Relaxed structures: CaZn11

One point defect at a time was put into CaZn11: Zn vacancy (site 1 of 3); Zn vacancy (site 3 of 3). The perfect cell has 24 atoms. Its lattice was held, and the atoms relaxed.

CaZn11 (I41/amd), relaxed in r2SCAN+D3(BJ)-ATM:
{"group": "I4_1/amd", "origin": 2, "cell": {"a": 10.452, "c": 6.705}, "sites": [["Ca", "4a", 0, 0.25, 0.875], ["Zn", "4b", 0, 0.25, 0.375], ["Zn", "8d", 0, 0, 0.5], ["Zn", "32i", 0.1218, 0.044, 0.1789]]}

A neutral Zn vacancy (site 1 of 3) in CaZn11 (I41/amd), 24-atom cell, relaxed in r2SCAN:
{"group": "I-4m2", "cell": {"a": 10.504, "c": 6.738}, "sites": [["Ca", "2a", 0, 0, 0], ["Ca", "2d", 0, 0.5, 0.75], ["Zn", "2c", 0, 0.5, 0.25], ["Zn", "8i", 0, 0.2405, 0.3763], ["Zn", "16j", 0.1211, 0.2097, 0.695], ["Zn", "16j", 0.1217, 0.2943, 0.0595]]}

A neutral Zn vacancy (site 1 of 3) in CaZn11 (I41/amd), 24-atom cell, relaxed in PBEsol:
{"group": "I-4m2", "cell": {"a": 10.444, "c": 6.71}, "sites": [["Ca", "2a", 0, 0, 0], ["Ca", "2d", 0, 0.5, 0.75], ["Zn", "2c", 0, 0.5, 0.25], ["Zn", "8i", 0, 0.2392, 0.3761], ["Zn", "16j", 0.1208, 0.2095, 0.6964], ["Zn", "16j", 0.1216, 0.295, 0.0588]]}

A neutral Zn vacancy (site 1 of 3) in CaZn11 (I41/amd), 24-atom cell, relaxed in r2SCAN+D3(BJ)-ATM:
{"group": "I-4m2", "cell": {"a": 10.452, "c": 6.705}, "sites": [["Ca", "2a", 0, 0, 0], ["Ca", "2d", 0, 0.5, 0.75], ["Zn", "2c", 0, 0.5, 0.25], ["Zn", "8i", 0, 0.2398, 0.3762], ["Zn", "16j", 0.121, 0.2096, 0.6954], ["Zn", "16j", 0.1217, 0.2946, 0.0593]]}

A neutral Zn vacancy (site 3 of 3) in CaZn11 (I41/amd), 24-atom cell, relaxed in r2SCAN:
23
Lattice="0 0 6.7377 5.2519 -5.2519 3.3689 5.2519 5.2519 -3.3689" pbc="T T T"
Zn 4.047 3.087 -1.337
Zn 5.238 5.217 0.015
Zn 3.113 1.251 0.371
Zn 7.417 1.32 0.356
Zn 5.295 2.633 0.77
Zn 5.256 0.017 1.664
Zn 2.573 -0.035 2.53
Zn 7.895 -0.002 2.54
Zn 6.529 -2.165 3.007
Zn 3.939 -2.15 2.982
Zn 3.985 2.175 2.996
Zn 6.504 2.187 3.025
Ca 5.258 -5.244 3.372
Zn 2.16 -1.296 4.684
Zn 8.356 -1.276 4.684
Zn 2.176 1.281 4.685
Zn 8.271 1.329 4.696
Ca 5.256 0.002 5.033
Zn 3.984 -3.087 5.428
Zn 6.556 -3.091 5.433
Zn 7.422 -1.275 7.124
Zn 3.037 -1.331 7.159
Zn 5.251 -2.637 7.592

A neutral Zn vacancy (site 3 of 3) in CaZn11 (I41/amd), 24-atom cell, relaxed in PBEsol:
23
Lattice="0 0 6.7101 5.2219 -5.2219 3.3551 5.2219 5.2219 -3.3551" pbc="T T T"
Zn 4.075 3.07 -1.359
Zn 5.206 5.185 0.012
Zn 7.37 1.31 0.349
Zn 3.102 1.246 0.361
Zn 5.266 2.618 0.774
Zn 5.224 0.015 1.663
Zn 2.528 -0.047 2.513
Zn 7.848 0 2.528
Zn 3.916 -2.132 2.973
Zn 6.493 -2.148 2.998
Zn 3.949 2.143 2.974
Zn 6.447 2.186 3.054
Ca 5.227 -5.201 3.35
Zn 2.145 -1.289 4.678
Zn 8.311 -1.261 4.67
Zn 2.169 1.272 4.672
Zn 8.226 1.32 4.68
Ca 5.224 -0.01 5.015
Zn 3.964 -3.07 5.398
Zn 6.516 -3.07 5.403
Zn 3.022 -1.32 7.125
Zn 7.384 -1.265 7.093
Zn 5.223 -2.625 7.561

A neutral Zn vacancy (site 3 of 3) in CaZn11 (I41/amd), 24-atom cell, relaxed in r2SCAN+D3(BJ)-ATM:
23
Lattice="0 0 6.7049 5.2259 -5.2259 3.3525 5.2259 5.2259 -3.3525" pbc="T T T"
Zn 4.042 3.072 -1.339
Zn 5.212 5.192 0.013
Zn 3.099 1.246 0.367
Zn 7.379 1.313 0.352
Zn 5.27 2.619 0.766
Zn 5.228 0.016 1.658
Zn 2.549 -0.039 2.516
Zn 7.855 -0.001 2.526
Zn 6.497 -2.152 2.993
Zn 3.92 -2.137 2.97
Zn 3.962 2.158 2.978
Zn 6.465 2.179 3.023
Ca 5.232 -5.216 3.355
Zn 2.148 -1.289 4.666
Zn 8.317 -1.268 4.662
Zn 2.166 1.275 4.663
Zn 8.231 1.321 4.674
Ca 5.231 0 5.01
Zn 3.964 -3.071 5.4
Zn 6.522 -3.075 5.404
Zn 3.021 -1.324 7.125
Zn 7.387 -1.268 7.088
Zn 5.225 -2.623 7.555
